Relaxed structures: ZrRuIrAl

Films of ZrRuIrAl with (110) faces were cut to different thicknesses. Each has the bulk's composition, and bare surfaces. The in-plane lattice was held at the bulk's, and all atoms relaxed.

ZrRuIrAl (F-43m), relaxed in SG4 (VASP):
{"group": "F-43m", "cell": {"a": 6.25}, "sites": [["Al", "4b", 0, 0, 0.5], ["Ir", "4d", 0.25, 0.25, 0.75], ["Ru", "4c", 0.25, 0.25, 0.25], ["Zr", "4a", 0, 0, 0]]}

The (110) surface of ZrRuIrAl (F-43m), 4.4 Å film, relaxed in r2SCAN (VASP):
8
Lattice="6.2841 0 0 0 4.4435 0 0 0 15.2093" pbc="T T F"
Zr 3.111 2.222 6.375
Ir 1.421 0 6.646
Ru 4.884 0 6.628
Al 0.01 2.222 6.607
Al 3.152 0 8.603
Ru 1.742 2.222 8.582
Ir 4.563 2.222 8.563
Zr 6.253 0 8.835

The (110) surface of ZrRuIrAl (F-43m), 4.4 Å film, relaxed in PBEsol (VASP):
8
Lattice="6.2518 0 0 0 4.4207 0 0 0 15.2093" pbc="T T F"
Zr 3.098 2.21 6.38
Ir 1.416 0 6.649
Ru 4.858 0 6.642
Al 0.006 2.21 6.59
Al 3.132 0 8.619
Ru 1.733 2.21 8.567
Ir 4.542 2.21 8.56
Zr 6.224 0 8.83

The (110) surface of ZrRuIrAl (F-43m), 4.4 Å film, relaxed in SG4 (VASP):
8
Lattice="6.2503 0 0 0 4.4196 0 0 0 15.2093" pbc="T T F"
Zr 3.096 2.21 6.374
Ru 4.859 0 6.641
Al 0.007 2.21 6.596
Ir 1.413 0 6.651
Al 3.132 0 8.613
Ru 1.734 2.21 8.568
Ir 4.538 2.21 8.558
Zr 6.221 0 8.835

The (110) surface of ZrRuIrAl (F-43m), 6.6 Å film, relaxed in r2SCAN (VASP):
12
Lattice="6.2841 0 0 0 4.4435 0 0 0 17.4187" pbc="T T F"
Zr 3.138 2.222 6.415
Al 0.015 2.222 6.484
Ir 1.509 0 6.628
Ru 4.781 0 6.598
Al 3.136 0 8.709
Zr 6.263 0 8.709
Ru 1.64 2.222 8.709
Ir 4.641 2.222 8.709
Ir 1.509 0 10.79
Ru 4.781 0 10.82
Al 0.015 2.222 10.935
Zr 3.138 2.222 11.004

The (110) surface of ZrRuIrAl (F-43m), 6.6 Å film, relaxed in PBEsol (VASP):
12
Lattice="6.2518 0 0 0 4.4207 0 0 0 17.4187" pbc="T T F"
Zr 3.124 2.21 6.425
Al 0.014 2.21 6.474
Ir 1.505 0 6.638
Ru 4.752 0 6.611
Al 3.119 0 8.709
Zr 6.227 0 8.709
Ru 1.632 2.21 8.709
Ir 4.616 2.21 8.709
Ir 1.505 0 10.78
Ru 4.752 0 10.807
Al 0.014 2.21 10.945
Zr 3.124 2.21 10.994

The (110) surface of ZrRuIrAl (F-43m), 6.6 Å film, relaxed in SG4 (VASP):
12
Lattice="6.2503 0 0 0 4.4196 0 0 0 17.4187" pbc="T T F"
Zr 3.122 2.21 6.422
Al 0.014 2.21 6.488
Ir 1.504 0 6.638
Ru 4.752 0 6.612
Al 3.119 0 8.709
Zr 6.228 0 8.709
Ru 1.633 2.21 8.709
Ir 4.614 2.21 8.709
Ir 1.504 0 10.781
Ru 4.752 0 10.807
Al 0.014 2.21 10.931
Zr 3.122 2.21 10.997

The (110) surface of ZrRuIrAl (F-43m), 8.8 Å film, relaxed in r2SCAN (VASP):
16
Lattice="6.2841 0 0 0 4.4435 0 0 0 19.628" pbc="T T F"
Zr 3.139 2.222 6.375
Al 0.021 2.222 6.476
Ir 1.484 0 6.623
Ru 4.812 0 6.592
Al 3.14 0 8.634
Zr 6.269 0 8.747
Ru 1.601 2.222 8.664
Ir 4.671 2.222 8.654
Zr 3.127 2.222 10.881
Ir 1.529 0 10.974
Ru 4.743 0 10.964
Al 6.282 2.222 10.994
Ru 1.67 2.222 13.036
Ir 4.627 2.222 13.005
Al 3.163 0 13.152
Zr 6.281 0 13.253

The (110) surface of ZrRuIrAl (F-43m), 8.8 Å film, relaxed in PBEsol (VASP):
16
Lattice="6.2518 0 0 0 4.4207 0 0 0 19.628" pbc="T T F"
Zr 3.126 2.21 6.387
Al 0.019 2.21 6.476
Ir 1.483 0 6.641
Ru 4.778 0 6.619
Al 3.123 0 8.654
Ru 1.594 2.21 8.664
Ir 4.647 2.21 8.656
Zr 6.237 0 8.756
Zr 3.111 2.21 10.872
Ir 1.521 0 10.972
Ru 4.72 0 10.964
Al 6.249 2.21 10.974
Ru 1.652 2.21 13.009
Ir 4.609 2.21 12.987
Zr 0 0 13.241
Al 3.145 0 13.152

The (110) surface of ZrRuIrAl (F-43m), 8.8 Å film, relaxed in SG4 (VASP):
16
Lattice="6.2503 0 0 0 4.4196 0 0 0 19.628" pbc="T T F"
Zr 3.123 2.21 6.385
Al 0.02 2.21 6.483
Ir 1.48 0 6.642
Ru 4.78 0 6.619
Al 3.122 0 8.654
Ru 1.594 2.21 8.664
Ir 4.646 2.21 8.656
Zr 6.236 0 8.758
Zr 3.111 2.21 10.87
Ir 1.521 0 10.972
Ru 4.719 0 10.964
Al 6.247 2.21 10.974
Ru 1.655 2.21 13.009
Ir 4.606 2.21 12.986
Al 3.145 0 13.145
Zr 6.248 0 13.243
